YSc2AlN4 (C2)

This crystal was modelled from YSc2AlN4 (Pmm2; itself made from ScN by substitution) by rearranging the Sc and Y atoms into a pattern of space group C2.

PBEsol: plane-wave DFT (VASP), gave the structure
PET-OMat-S: machine-learned potential, relaxed for itself
LAK: meta-GGA DFT (VASP), at the PBEsol geometry

Computing times, on virtual CPUs of a shared server
Method | k-points | One run
PBEsol (VASP) | 5×5×5 | 3.8 min on 4 CPUs
LAK (VASP) | 5×5×5 | 6.3 min on 4 CPUs
PET-OMat-S | n/a | 1.4 s on 1 CPU
One run is the wall time to compute the 16-atom cell from scratch, at fixed geometry with those k-points, plus any analysis of its bands, orbitals and charges, which differs between methods.

Method | Band gap (eV) | Formation energy (eV/atom) | Volume per atom (Å³)
PBEsol | 0.25 | −1.715 | 11.37
PET-OMat-S | n/a | −1.601 | 11.69
LAK | 0.94 | n/a | n/a

The PBEsol gap is so narrow that the bands may be crossed or inverted.

At 0 K, PET-OMat-S finds it unstable, with imaginary vibration at the zone centre (down to 191i cm⁻¹). In PBEsol another ordering, of space group Pmmm, lies 16 meV/atom lower.

data_YSc2AlN4
_symmetry_space_group_name_H-M 'C2'
_symmetry_Int_Tables_number 5
_cell_length_a 6.325
_cell_length_b 12.638
_cell_length_c 5.537
_cell_angle_alpha 90
_cell_angle_beta 124.73
_cell_angle_gamma 90
loop_
_atom_site_label
_atom_site_fract_x
_atom_site_fract_y
_atom_site_fract_z
N1 0.2366 0.2357 0.4878
N2 0.2628 0.8745 0.0135
N3 0.2574 0.0067 0.5012
N4 0.2571 0.6173 0.0001
Al1 0 0.1235 0.5
Al2 0 0.6157 0.5
Sc1 0 0.0003 0
Sc2 0 0.498 0
Sc3 0 0.3737 0.5
Y1 0 0.8729 0.5
Sc4 0 0.2409 0
Y2 0 0.7415 0

Y has 6 N at 2.26 to 2.38 Å; Sc has 6 N at 2.13 to 2.32 Å; Al has 6 N at 2.07 to 2.28 Å.